Orthorhombic La2CuAu from first principles

La2CuAu was built from La2PtAu (Amm2) by replacing Pt by Cu.

Structure relaxed by r2SCAN in our DFT code. Relaxed separately: PBEsol (our DFT code).

Computing times, on virtual CPUs of a shared AMD EPYC server
Method | k-points | One run
r2SCAN (our DFT code) | 8×9×9 | 94 s on 1 CPU
PBEsol (our DFT code) | 8×9×9 | 64 s on 1 CPU
revTPSS (VASP) | 8×9×9 | not given
HSE06 (our DFT code) | 7×7×7 | 79 s on 4 CPUs
One run is the wall time to compute the 4-atom cell from scratch, at fixed geometry with those k-points, plus any analysis of its bands, orbitals and charges, which differs between methods.

The plasma energy is the unscreened one, from the bands' slopes on the Fermi surface, which was sampled on a fine grid of its own, and not on the k-mesh. It is not the plasmon's energy, which is shifted by transitions between bands. Among metals that have been measured, Drude fits to optical data mostly come within 10% of such values for simple and noble metals. They are up to about 40% lower for transition metals and their compounds, and lower still for strongly correlated ones. The mean over directions is a root mean square. Spin-orbit coupling can matter with Au: in tests on metals with 5d elements, it lowered the plasma energy by 5% typically and 17% at most. The resistivity is only the part that phonons cause in a perfect, ordered crystal, by the Boltzmann equation with harmonic phonons and no thermal expansion. In tests, half of 74 compounds measured 1.1 to 2 times r2SCAN's value, or 1.2 to 2.1 times PBEsol's, in part from their defects. A quarter measured more, carbides often several times as much, and a few about a third less than was computed. Spin-orbit coupling is left out, and can matter with Au: in tests with Ta, W, Re, Ir and Pt, leaving it out put the resistivity 4 to 36% low. The mean over directions is the inverse of the mean conductivity, and is near a polycrystal's value.

{"space_group": "Amm2 (No. 38)", "abc_angstrom": [4.708, 3.963, 11.398], "angles": [90, 90, 90], "sites": [["La", "2a", 0, 0, 0.0013], ["La", "2b", 0.5, 0, 0.2728], ["Cu", "2a", 0, 0, 0.7131], ["Au", "2b", 0.5, 0, 0.5607]]}

Method | Formation energy (eV/atom) | Volume per atom (Å³) | Resistivity from phonons at 300 K (mean over directions), in μΩ cm | Drude plasma energy (mean over directions), in eV
r2SCAN | −0.520 | 26.58 | 37.5 | 3.62
PBEsol | −0.444 | 25.37 | 63.0 | 3.25

It has no band gap in r2SCAN. It has none in HSE06 either.

At 0 K, r2SCAN finds no imaginary vibration in a supercell of 192 atoms.